Tetragonal Pt8Ga2Te from first principles

Pt8Ga2Te was built from Pt8In2Te (P4/mmm; itself made from Pd8In2Se by substitution) by replacing In by Ga.

PBEsol: plane-wave DFT (VASP), gave the structure
SevenNet-0: machine-learned potential, relaxed for itself

Computing times, on virtual CPUs of a shared server
Method | k-points | One run
PBEsol (VASP) | 8×8×3 | 3.1 min on 1 CPU
SevenNet-0 | n/a | under 1 s on 1 CPU
One run is the wall time to compute the 11-atom cell from scratch, at fixed geometry with those k-points, plus any analysis of its bands, orbitals and charges, which differs between methods.

A machine-learned potential finds that this structure, once disturbed, distorts and gains at least 9 meV per atom. The density of states is a broadened average over interpolated bands, and can be 20% or more from the value at the Fermi level itself.

The crystal is tetragonal, P4/mmm (No. 123), with a = 3.930 Å, c = 11.397 Å. Its sites are Ga 2h (1/2, 1/2, 0.1664); Te 1b (0, 0, 1/2); Pt 2f (0, 1/2, 0), 4i (0, 1/2, 0.3370), 2g (0, 0, 0.1691).

At 0 K, SevenNet-0 finds it unstable, with imaginary vibration in a supercell of 44 atoms (down to 49i cm⁻¹).

Property | PBEsol | SevenNet-0
Formation energy (eV/atom) | −0.335 | −0.344
Volume per atom (Å³) | 16.00 | 16.74
Bulk modulus (GPa) | n/a | 163
Density of states within 0.4 eV of E_F (states/eV per atom) | 0.44 | n/a

It has no band gap in PBEsol, and the states at the Fermi level are mainly Pt d.